Relaxed structures: WSTe

Biaxial strain was applied to WSTe in the (001) plane. Positive strain is tensile. Indices refer to the conventional cell of the ordered crystal (Pm). On the hexagonal axes of the simpler crystal in which S and Te aren't told apart, (001) is of the type {0001}. The atoms and the rest of the lattice relaxed, so that the only stress is the imposed one.

WSTe (Pm), -1% biaxial strain in the (001) plane, relaxed in rev-vdW-DF2 (VASP):
{"group": "Pm", "cell": {"a": 5.708, "b": 3.313, "c": 13.694, "beta": 90.01}, "sites": [["S", "1a", 0.6628, 0, 0.8704], ["S", "1b", 0.1631, 0.5, 0.6498], ["S", "1b", 0.164, 0.5, 0.8754], ["S", "1b", 0.8358, 0.5, 0.128], ["Te", "1a", 0.3366, 0, 0.3763], ["Te", "1a", 0.3384, 0, 0.0981], ["Te", "1a", 0.6622, 0, 0.6212], ["Te", "1b", 0.8371, 0.5, 0.3814], ["W", "1a", 0.3226, 0, 0.7619], ["W", "1a", 0.6769, 0, 0.2381], ["W", "1b", 0.1638, 0.5, 0.2375], ["W", "1b", 0.8366, 0.5, 0.762]]}

WSTe (Pm), +1% biaxial strain in the (001) plane, relaxed in rev-vdW-DF2 (VASP):
{"group": "Pm", "cell": {"a": 5.824, "b": 3.38, "c": 13.555, "beta": 90.02}, "sites": [["S", "1a", 0.6619, 0, 0.8696], ["S", "1b", 0.1623, 0.5, 0.6501], ["S", "1b", 0.1638, 0.5, 0.8754], ["S", "1b", 0.836, 0.5, 0.1282], ["Te", "1a", 0.3376, 0, 0.3746], ["Te", "1a", 0.3392, 0, 0.0991], ["Te", "1a", 0.6615, 0, 0.6223], ["Te", "1b", 0.8377, 0.5, 0.3812], ["W", "1a", 0.3204, 0, 0.7619], ["W", "1a", 0.6798, 0, 0.2381], ["W", "1b", 0.1622, 0.5, 0.2373], ["W", "1b", 0.8376, 0.5, 0.7622]]}

WSTe (Pm), +2% biaxial strain in the (001) plane, relaxed in rev-vdW-DF2 (VASP):
{"group": "Pm", "cell": {"a": 5.881, "b": 3.414, "c": 13.49, "beta": 90.06}, "sites": [["S", "1a", 0.6617, 0, 0.8692], ["S", "1b", 0.1617, 0.5, 0.6502], ["S", "1b", 0.1639, 0.5, 0.8753], ["S", "1b", 0.836, 0.5, 0.1283], ["Te", "1a", 0.3381, 0, 0.3739], ["Te", "1a", 0.3395, 0, 0.0997], ["Te", "1a", 0.6611, 0, 0.6227], ["Te", "1b", 0.8381, 0.5, 0.3812], ["W", "1a", 0.3193, 0, 0.7619], ["W", "1a", 0.6811, 0, 0.2382], ["W", "1b", 0.1614, 0.5, 0.2372], ["W", "1b", 0.8381, 0.5, 0.7623]]}

WSTe (Pm), +2% biaxial strain in the (001) plane, other dimensions held, relaxed in rev-vdW-DF2 (VASP):
{"group": "Pm", "cell": {"a": 5.881, "b": 3.414, "c": 13.625, "beta": 90.02}, "sites": [["S", "1a", 0.6616, 0, 0.8681], ["S", "1b", 0.162, 0.5, 0.6513], ["S", "1b", 0.1639, 0.5, 0.8743], ["S", "1b", 0.8361, 0.5, 0.1295], ["Te", "1a", 0.3379, 0, 0.3727], ["Te", "1a", 0.3395, 0, 0.1009], ["Te", "1a", 0.6613, 0, 0.6238], ["Te", "1b", 0.8377, 0.5, 0.3799], ["W", "1a", 0.3196, 0, 0.7619], ["W", "1a", 0.6809, 0, 0.2382], ["W", "1b", 0.1614, 0.5, 0.2372], ["W", "1b", 0.8381, 0.5, 0.7622]]}
